Relaxed structures: WTiSi2

Films of WTiSi2 with (100) faces were cut to different thicknesses. Each has the bulk's composition, and bare surfaces. Indices refer to the conventional cell of the ordered crystal (Imm2). On the hexagonal axes of the simpler crystal in which Ti and W aren't told apart, (100) is of the type {11-20}. The in-plane lattice was held at the bulk's, and all atoms relaxed.

The (100) surface of WTiSi2 (Imm2), 4.6 Å film, relaxed in PBEsol (Quantum ESPRESSO):
12
Lattice="7.8378 0 0 0 4.7673 0 0 0 16.0838" pbc="T T F"
Si 1.97 0.609 6.475
Si 5.867 0.609 6.475
Ti 3.919 2.216 6.455
W 0 2.132 6.807
W 3.919 0.107 8.042
Si 2.08 3.015 8.042
Si 5.757 3.015 8.042
Ti 0 4.702 8.042
W 0 2.132 9.276
Si 1.97 0.609 9.609
Si 5.867 0.609 9.609
Ti 3.919 2.216 9.629

The (100) surface of WTiSi2 (Imm2), 6.2 Å film, relaxed in PBEsol (Quantum ESPRESSO):
16
Lattice="7.8378 0 0 0 4.7673 0 0 0 17.6258" pbc="T T F"
Si 1.955 0.594 6.599
Si 5.883 0.594 6.599
Ti 3.919 2.204 6.55
W 0 2.084 6.678
Si 1.934 3.05 7.909
Si 5.904 3.05 7.909
W 3.919 4.703 8.02
Ti 0 4.726 8.102
Ti 3.919 2.342 9.524
W 0 2.319 9.605
Si 1.985 0.666 9.716
Si 5.853 0.666 9.716
W 3.919 4.468 10.948
Si 1.964 2.977 11.027
Si 5.873 2.977 11.027
Ti 0 4.588 11.075

The (100) surface of WTiSi2 (Imm2), 7.7 Å film, relaxed in PBEsol (Quantum ESPRESSO):
20
Lattice="7.8378 0 0 0 4.7673 0 0 0 19.1677" pbc="T T F"
Si 1.957 0.61 6.574
Si 5.881 0.61 6.574
Ti 3.919 2.198 6.553
W 0 2.074 6.683
Si 1.942 3.002 7.967
Si 5.895 3.002 7.967
W 3.919 4.702 8.042
Ti 0 4.701 8.071
Si 2.002 0.625 9.584
Si 5.836 0.625 9.584
W 0 2.332 9.584
Ti 3.919 2.367 9.584
Ti 0 4.701 11.097
W 3.919 4.702 11.126
Si 1.942 3.002 11.2
Si 5.895 3.002 11.2
W 0 2.074 12.485
Si 1.957 0.61 12.594
Si 5.881 0.61 12.594
Ti 3.919 2.198 12.615

The (100) surface of WTiSi2 (Imm2), 9.3 Å film, relaxed in PBEsol (Quantum ESPRESSO):
24
Lattice="7.8378 0 0 0 4.7673 0 0 0 20.7096" pbc="T T F"
Si 1.955 0.607 6.584
Si 5.883 0.607 6.584
Ti 3.919 2.212 6.566
W 0 2.08 6.669
Si 1.937 3 7.953
Si 5.901 3 7.953
W 3.919 4.692 8.02
Ti 0 4.688 8.078
Si 2 0.613 9.612
Si 5.838 0.613 9.612
W 0 2.294 9.601
Ti 3.919 2.333 9.581
Si 1.919 2.997 11.098
Si 5.919 2.997 11.098
Ti 0 4.717 11.129
W 3.919 4.678 11.109
Ti 3.919 2.304 12.632
W 0 2.309 12.69
Si 1.982 0.616 12.756
Si 5.856 0.616 12.756
W 3.919 4.463 14.041
Si 1.964 2.99 14.126
Si 5.874 2.99 14.126
Ti 0 4.596 14.143
